Relaxed structures: Cd3S2Te

In Cd3S2Te, a fraction x of the Te atoms was replaced by Se. Every composition used one cell of 12 atoms with 2 of these sites, and the atoms and the lattice relaxed.

Cd3S2Te (C2/m), unstable to distortion according to a learned potential, relaxed in r2SCAN (VASP):
{"group": "C2/m", "cell": {"a": 17.562, "b": 3.991, "c": 8.105, "beta": 102.89}, "sites": [["Cd", "2a", 0, 0, 0], ["Cd", "2c", 0, 0, 0.5], ["Cd", "4i", 0.153, 0.5, 0.797], ["Cd", "4i", 0.1654, 0.5, 0.3514], ["S", "4i", 0.0018, 0.5, 0.2719], ["S", "4i", 0.1703, 0, 0.5801], ["Te", "4i", 0.1636, 0, 0.0772]]}

Cd3S2Te (C2/m), unstable to distortion according to a learned potential, relaxed in optB88-vdW (CP2K):
{"group": "C2/m", "cell": {"a": 17.825, "b": 4.015, "c": 8.23, "beta": 102.68}, "sites": [["Cd", "2a", 0, 0, 0], ["Cd", "2c", 0, 0, 0.5], ["Cd", "4i", 0.1514, 0.5, 0.7939], ["Cd", "4i", 0.1659, 0.5, 0.3514], ["S", "4i", 0.0029, 0.5, 0.274], ["S", "4i", 0.1719, 0, 0.5811], ["Te", "4i", 0.163, 0, 0.0747]]}

Cd6S4TeSe (Cm), relaxed in PBEsol (VASP):
{"group": "Cm", "cell": {"a": 17.183, "b": 3.892, "c": 7.909, "beta": 103.01}, "sites": [["Cd", "2a", 0.1581, 0.5, 0.802], ["Cd", "2a", 0.1671, 0.5, 0.3547], ["Cd", "2a", 0.3353, 0, 0.6614], ["Cd", "2a", 0.3441, 0, 0.1859], ["Cd", "2a", 0.4952, 0.5, 0.9948], ["Cd", "2a", 0.4962, 0.5, 0.4976], ["S", "2a", 0.0015, 0.5, 0.2639], ["S", "2a", 0.1711, 0, 0.5843], ["S", "2a", 0.3314, 0.5, 0.4202], ["S", "2a", 0.4982, 0, 0.7356], ["Se", "2a", 0.3365, 0.5, 0.9206], ["Te", "2a", 0.1652, 0, 0.079]]}

Cd6S4TeSe (Cm), relaxed in optB88-vdW (CP2K):
{"group": "Cm", "cell": {"a": 17.571, "b": 3.987, "c": 8.088, "beta": 102.91}, "sites": [["Cd", "2a", 0.1565, 0.5, 0.8004], ["Cd", "2a", 0.1669, 0.5, 0.3543], ["Cd", "2a", 0.3351, 0, 0.6613], ["Cd", "2a", 0.3448, 0, 0.1862], ["Cd", "2a", 0.495, 0.5, 0.497], ["Cd", "2a", 0.4956, 0.5, 0.9952], ["S", "2a", 0.0024, 0.5, 0.2686], ["S", "2a", 0.1738, 0, 0.5868], ["S", "2a", 0.3302, 0.5, 0.4176], ["S", "2a", 0.4972, 0, 0.7321], ["Se", "2a", 0.3386, 0.5, 0.9238], ["Te", "2a", 0.164, 0, 0.0768]]}

Cd3S2Se (C2/m), relaxed in r2SCAN (VASP):
{"group": "C2/m", "cell": {"a": 17.075, "b": 3.914, "c": 7.84, "beta": 103.22}, "sites": [["Cd", "2a", 0, 0, 0], ["Cd", "2c", 0, 0, 0.5], ["Cd", "4i", 0.1624, 0.5, 0.8219], ["Cd", "4i", 0.166, 0.5, 0.3411], ["S", "4i", 0, 0.5, 0.256], ["S", "4i", 0.1674, 0, 0.5823], ["Se", "4i", 0.1655, 0, 0.0831]]}

Cd3S2Se (C2/m), relaxed in optB88-vdW (CP2K):
{"group": "C2/m", "cell": {"a": 17.275, "b": 3.958, "c": 7.947, "beta": 103.06}, "sites": [["Cd", "2a", 0, 0, 0], ["Cd", "2c", 0, 0, 0.5], ["Cd", "4i", 0.1612, 0.5, 0.8195], ["Cd", "4i", 0.1662, 0.5, 0.3404], ["S", "4i", 0.0033, 0.5, 0.2637], ["S", "4i", 0.1713, 0, 0.5879], ["Se", "4i", 0.1626, 0, 0.0759]]}
